Relaxed structures: CuCoS2

In CuCoS2, every Co atom was replaced by Mg or Ni. Each began in the structure of CuCoS2, and the atoms and the lattice relaxed within its symmetry.

CuCoS2 (P-6m2), spin-polarized, unstable to distortion according to a learned potential, relaxed in PBE (VASP):
{"group": "P-6m2", "cell": {"a": 3.732, "c": 16.398}, "sites": [["Co", "1f", "2/3", "1/3", 0.5], ["Co", "2i", "2/3", "1/3", 0.1348], ["Cu", "1a", 0, 0, 0], ["Cu", "2g", 0, 0, 0.3577], ["S", "1b", 0, 0, 0.5], ["S", "1e", "2/3", "1/3", 0], ["S", "2h", "1/3", "2/3", 0.1805], ["S", "2h", "1/3", "2/3", 0.3115]]}
